Relaxed structures: Mn2AlB2

The amount of Pb in Mn2AlB2 was varied, by putting it in place of one Al atom in cells of 50 and 25 atoms. In each cell the atoms and the lattice relaxed.

Pb substituting for Al in Mn2AlB2 (Cmmm), 10% Pb, spin-polarized, relaxed in PBEsol:
{"group": "C2/m", "cell": {"a": 11.591, "b": 11.297, "c": 8.017, "beta": 120.2}, "sites": [["Al", "2c", 0, 0, 0.5], ["Al", "4i", 0.101, 0.5, 0.2029], ["Al", "4i", 0.1039, 0.5, 0.7016], ["Al", "4i", 0.2007, 0, 0.8934], ["Al", "4i", 0.2014, 0, 0.4062], ["B", "4g", 0, 0.2224, 0], ["B", "4h", 0, 0.2093, 0.5], ["B", "8j", 0.1005, 0.2969, 0.7003], ["B", "8j", 0.1019, 0.301, 0.2036], ["B", "8j", 0.1996, 0.2062, 0.8994], ["B", "8j", 0.1997, 0.2076, 0.3995], ["Mn", "8j", 0.0004, 0.1577, 0.2519], ["Mn", "8j", 0.1011, 0.3597, 0.9502], ["Mn", "8j", 0.1013, 0.3563, 0.4526], ["Mn", "8j", 0.1976, 0.147, 0.6462], ["Mn", "8j", 0.1998, 0.1558, 0.1498], ["Pb", "2a", 0, 0, 0]]}

Pb substituting for Al in Mn2AlB2 (Cmmm), 20% Pb, spin-polarized, relaxed in PBEsol:
{"group": "C2/m", "cell": {"a": 6.316, "b": 11.57, "c": 6.366, "beta": 90.69}, "sites": [["Al", "4i", 0.0857, 0.5, 0.7965], ["Al", "4i", 0.201, 0, 0.5841], ["B", "4g", 0, 0.2167, 0], ["B", "8j", 0.1016, 0.2968, 0.7973], ["B", "8j", 0.2004, 0.2066, 0.5999], ["Mn", "4h", 0, 0.3534, 0.5], ["Mn", "8j", 0.0988, 0.1552, 0.3041], ["Mn", "8j", 0.1989, 0.3485, 0.1021], ["Pb", "2a", 0, 0, 0]]}
